Monoclinic La3Tl3S3TeSe2 from first principles

This crystal was modelled from LaTlSSe (R3m) by replacing 33.3% of the Se by Te in an ordered pattern.

How was it computed?
Our DFT code relaxed the cell in HSE06, with our DFT code's soft PAW datasets, plane waves to 420 eV, Gaussian smearing of 0.02 eV, and energies, forces and stresses corrected to twice the k-points along each axis by r2SCAN's change. That geometry also served for G0W0@r2SCAN (VASP).

Computing times, on virtual CPUs of a shared AMD EPYC server
Method | k-points | One run
HSE06 (our DFT code) | 3×3×3 | 95 s on 2 CPUs
r2SCAN (our DFT code) | 4×4×4 | 2.2 min on 1 CPU
r2SCAN+SOC (our DFT code) | 4×4×4 | 94 s on 4 CPUs
TASK (VASP) | 4×4×4 | not given
DD-RSH-CAM (our DFT code) | 3×3×2 | 1.8 min on 2 CPUs
G0W0@r2SCAN (VASP) | 2×2×2 | not given
evGW@r2SCAN (VASP) | 2×2×2 | not given
One run is the wall time to compute the 12-atom cell from scratch, at fixed geometry with those k-points, plus any analysis of its bands, orbitals and charges, which differs between methods. One run of DD-RSH-CAM (our DFT code) leaves out the run for its permittivity. Semilocal runs correct the energies, forces and stresses of HSE06 (our DFT code) for a coarse k-mesh, and a single run's time leaves them out.

The G0W0@r2SCAN gap is rough, as its basis and k-mesh aren't fully converged. Spin-orbit coupling is left out of the properties listed below, though the crystal holds Te and Tl. The formation energy's elemental references include the S8 molecule.

Where are the atoms?
data_La3Tl3S3TeSe2
_symmetry_space_group_name_H-M 'Cm'
_symmetry_Int_Tables_number 8
_cell_length_a 7.59
_cell_length_b 13.15
_cell_length_c 8.12
_cell_angle_alpha 90
_cell_angle_beta 108.28
_cell_angle_gamma 90
loop_
_atom_site_label
_atom_site_fract_x
_atom_site_fract_y
_atom_site_fract_z
S1 0.3997 0.1639 0.6912
S2 0.8944 0 0.691
Te1 0.4184 0 0.2546
Se1 0.4299 0.333 0.2899
La1 0.1756 0.3299 0.5149
La2 0.1657 0 0.5159
Tl1 0.1582 0.1774 0.01
Tl2 0.6861 0 0.0013

What is known of its stability?
At 0 K, HSE06 finds no imaginary vibration at the zone centre.

What does the calculation predict?
Band gap (eV): HSE06 gives 2.39, G0W0@r2SCAN gives 2.75
Formation energy (eV/atom): HSE06 gives −1.601
Volume per atom (Å³): HSE06 gives 32.07

In HSE06 the gap is indirect. evGW@r2SCAN tends to overestimate gaps. The self-consistent evGW@r2SCAN in the program VASP gives a band gap of 3.21 eV. PBEsol in our DFT code disagrees on the band gap, giving 1.52 eV. Local-orbital WC in the program SIESTA disagrees on the band gap, giving 1.70 eV. WC in the program GPAW has no result, as it didn't converge within the allowed steps.